Relaxed structures: NiMn

In NiMn, one Ni atom in 16 was replaced by Rh, Hf or Ta. All runs used one cell of 32 atoms, in which the atoms and the lattice relaxed.

Rh substituting for Ni in NiMn (Pm-3m), 1 in 16, spin-polarized, relaxed in r2SCAN:
{"group": "Fm-3m", "cell": {"a": 11.716}, "sites": [["Mn", "32f", 0.1248, 0.1248, 0.3752], ["Mn", "32f", 0.1267, 0.1267, 0.1267], ["Ni", "4b", 0, 0, 0.5], ["Ni", "8c", 0.25, 0.25, 0.25], ["Ni", "24d", 0, 0.25, 0.25], ["Ni", "24e", 0, 0, 0.2503], ["Rh", "4a", 0, 0, 0]]}

Rh substituting for Ni in NiMn (Pm-3m), 1 in 16, spin-polarized, relaxed in PBEsol:
{"group": "Fm-3m", "cell": {"a": 11.52}, "sites": [["Mn", "32f", 0.1248, 0.1248, 0.3752], ["Mn", "32f", 0.1272, 0.1272, 0.1272], ["Ni", "4b", 0, 0, 0.5], ["Ni", "8c", 0.25, 0.25, 0.25], ["Ni", "24d", 0, 0.25, 0.25], ["Ni", "24e", 0, 0, 0.2499], ["Rh", "4a", 0, 0, 0]]}

Hf substituting for Ni in NiMn (Pm-3m), 1 in 16, spin-polarized, relaxed in r2SCAN:
{"group": "Fm-3m", "cell": {"a": 11.755}, "sites": [["Hf", "4a", 0, 0, 0], ["Mn", "32f", 0.1245, 0.1245, 0.3755], ["Mn", "32f", 0.1282, 0.1282, 0.1282], ["Ni", "4b", 0, 0, 0.5], ["Ni", "8c", 0.25, 0.25, 0.25], ["Ni", "24d", 0, 0.25, 0.25], ["Ni", "24e", 0, 0, 0.2526]]}

Hf substituting for Ni in NiMn (Pm-3m), 1 in 16, spin-polarized, relaxed in PBEsol:
{"group": "Fm-3m", "cell": {"a": 11.536}, "sites": [["Hf", "4a", 0, 0, 0], ["Mn", "32f", 0.1248, 0.1248, 0.3752], ["Mn", "32f", 0.1286, 0.1286, 0.1286], ["Ni", "4b", 0, 0, 0.5], ["Ni", "8c", 0.25, 0.25, 0.25], ["Ni", "24d", 0, 0.25, 0.25], ["Ni", "24e", 0, 0, 0.2524]]}

Ta substituting for Ni in NiMn (Pm-3m), 1 in 16, spin-polarized, relaxed in r2SCAN:
{"group": "Fm-3m", "cell": {"a": 11.737}, "sites": [["Mn", "32f", 0.1247, 0.1247, 0.3753], ["Mn", "32f", 0.1274, 0.1274, 0.1274], ["Ni", "4b", 0, 0, 0.5], ["Ni", "8c", 0.25, 0.25, 0.25], ["Ni", "24d", 0, 0.25, 0.25], ["Ni", "24e", 0, 0, 0.2514], ["Ta", "4a", 0, 0, 0]]}

Ta substituting for Ni in NiMn (Pm-3m), 1 in 16, spin-polarized, relaxed in PBEsol:
{"group": "Fm-3m", "cell": {"a": 11.51}, "sites": [["Mn", "32f", 0.125, 0.125, 0.375], ["Mn", "32f", 0.1274, 0.1274, 0.1274], ["Ni", "4b", 0, 0, 0.5], ["Ni", "8c", 0.25, 0.25, 0.25], ["Ni", "24d", 0, 0.25, 0.25], ["Ni", "24e", 0, 0, 0.2516], ["Ta", "4a", 0, 0, 0]]}
